Relaxed structures: VW2CN2

In VW2CN2 at 5 GPa, every V atom was replaced by Cr or Ta. Each began in the structure of VW2CN2, and the atoms and the lattice relaxed at 5 GPa within its symmetry.

CrW2CN2 (C2), at 5 GPa, spin-polarized, relaxed in r2SCAN:
{"group": "C2", "cell": {"a": 6.229, "b": 4.921, "c": 3.925, "beta": 106.95}, "sites": [["C", "2a", 0, 0.0026, 0], ["Cr", "2b", 0, 0.1572, 0.5], ["N", "4c", 0.167, 0.5025, 0.329], ["W", "4c", 0.1694, 0.6676, 0.8314]]}

CrW2CN2 (C2), at 5 GPa, spin-polarized, relaxed in PBEsol:
{"group": "C2", "cell": {"a": 6.189, "b": 4.864, "c": 3.898, "beta": 106.98}, "sites": [["C", "2a", 0, 0.004, 0], ["Cr", "2b", 0, 0.1657, 0.5], ["N", "4c", 0.1666, 0.4983, 0.333], ["W", "4c", 0.1687, 0.6668, 0.8315]]}

CrW2CN2 (C2), at 5 GPa, spin-polarized, relaxed in HSE06:
{"group": "C2", "cell": {"a": 6.201, "b": 4.945, "c": 3.923, "beta": 107.0}, "sites": [["C", "2a", 0, 0.001, 0], ["Cr", "2b", 0, 0.1445, 0.5], ["N", "4c", 0.1688, 0.5082, 0.3247], ["W", "4c", 0.1695, 0.669, 0.8298]]}

TaW2CN2 (C2), at 5 GPa, relaxed in r2SCAN:
{"group": "C2", "cell": {"a": 6.358, "b": 5.015, "c": 4.069, "beta": 107.36}, "sites": [["C", "2a", 0, 0.9986, 0], ["N", "4c", 0.1672, 0.5, 0.3327], ["Ta", "2b", 0, 0.1666, 0.5], ["W", "4c", 0.1675, 0.6675, 0.8345]]}

TaW2CN2 (C2), at 5 GPa, relaxed in PBEsol:
{"group": "C2", "cell": {"a": 6.333, "b": 4.993, "c": 4.052, "beta": 107.4}, "sites": [["C", "2a", 0, 0.9983, 0], ["N", "4c", 0.1671, 0.5002, 0.3323], ["Ta", "2b", 0, 0.1671, 0.5], ["W", "4c", 0.1673, 0.6671, 0.8338]]}

TaW2CN2 (C2), at 5 GPa, relaxed in HSE06:
{"group": "C2", "cell": {"a": 6.331, "b": 4.997, "c": 4.052, "beta": 107.27}, "sites": [["C", "2a", 0, 0.9985, 0], ["N", "4c", 0.1671, 0.5001, 0.3326], ["Ta", "2b", 0, 0.1667, 0.5], ["W", "4c", 0.1674, 0.6673, 0.8342]]}
